Trigonal Hf5TaC4 from first principles

Hf5TaC4 was derived from Ti5VC4 (P-3m1; itself made from Ti3C2 by substitution) by replacing Ti by Hf, then replacing V by Ta.

VASP relaxed the cell in PBEsol, with PBE PAW potentials (C, Hf_pv, Ta_pv), a 520 eV cutoff, Gaussian smearing of 0.1 eV. A copy was also relaxed with the machine-learned potential MACE-MPA-0.

Computing times, on virtual CPUs of a shared server
Method | k-points | One run
PBEsol (VASP) | 11×11×2 | 2.6 min on 1 CPU
r2SCAN (VASP) | 11×11×2 | 5 min on 2 CPUs
MACE-MPA-0 | n/a | under 1 s on 1 CPU
One run is the wall time to compute the 10-atom cell from scratch, at fixed geometry with those k-points, plus any analysis of its bands, orbitals and charges, which differs between methods.

A machine-learned potential finds that this structure, once disturbed, distorts and gains at least 79 meV per atom. The density of states is a broadened average over interpolated bands, and can be 20% or more from the value at the Fermi level itself. The formation energy's elemental references include diamond-cubic C. A review of the runs doubts the density of states, as the k-mesh, or the interpolation on it, may be too coarse.

The crystal is trigonal (P-3m1). Its primitive cell in extended XYZ format, in Å:
10
Lattice="3.228 0 0 -1.614 2.7956 0 0 0 16.066" pbc="T T T"
C 1.614 0.932 14.688
C 0 1.864 6.747
C 1.614 0.932 9.319
C 0 1.864 1.378
Hf 0 1.864 13.532
Hf 1.614 0.932 5.584
Hf 1.614 0.932 2.534
Hf 0 1.864 10.482
Hf 0 0 0
Ta 0 0 8.033

At 0 K, MACE-MPA-0 finds it unstable against strain.

Property | Method and value
Formation energy (eV/atom) | PBEsol gives −0.737, MACE-MPA-0 gives −0.703
Volume per atom (Å³) | PBEsol gives 14.50, MACE-MPA-0 gives 14.81
Density of states at E_F (states/eV per atom) | PBEsol gives 0.36

It has no band gap in PBEsol, and the states at the Fermi level are mainly Hf d.